Relaxed structures: PbC2O4

Sheets with different numbers of layers were taken from layered PbC2O4, stacked as in the bulk. Each sheet stands free in vacuum, and its atoms and in-plane lattice relaxed.

A sheet of PbC2O4 (P-1), 1 layer, relaxed in rev-vdW-DF2 (VASP):
14
Lattice="7.2411 0.4507 0 -0.6774 5.6106 0 0 0 16.6458" pbc="T T F"
O -0.028 2.852 6.586
Pb 0.468 5.307 6.601
O 2.663 4.595 7.083
C 6.89 2.81 7.692
O 6.551 1.584 7.862
C 3.278 5.197 8.015
O 2.165 1.218 8.167
O 4.399 4.843 8.479
C 3.285 0.864 8.631
O 0.013 4.477 8.784
C -0.326 3.252 8.954
O 3.901 1.467 9.563
Pb 6.096 0.754 10.045
O 6.592 3.209 10.06

A sheet of PbC2O4 (P-1), 2 layers, relaxed in rev-vdW-DF2 (VASP):
28
Lattice="6.8873 0.4673 0 -0.6166 5.5593 0 0 0 20.8198" pbc="T T F"
O -0.137 2.649 6.206
Pb 0.526 5.086 6.214
O 2.746 4.412 6.777
C 6.571 2.602 7.34
O 6.266 1.38 7.558
O 2.196 1.165 7.704
C 3.242 4.958 7.811
C 3.252 0.766 8.261
O 0.278 4.234 8.395
O 4.164 4.474 8.528
C -0.063 3.016 8.584
O 3.847 1.389 9.199
O -0.153 2.509 9.734
Pb 6.016 0.616 9.979
Pb 2.567 2.99 10.84
O 1.848 0.63 11.086
O 4.735 2.217 11.621
C 1.758 0.122 12.236
O 3.801 4.691 12.292
O 0.801 4.464 12.424
C 5.33 2.84 12.558
C 4.724 4.207 13.009
O 6.387 2.441 13.116
O 2.316 2.226 13.262
C 2.011 1.004 13.48
O 5.22 4.753 14.042
O 1.832 0.489 14.614
Pb 0.553 3.612 14.605
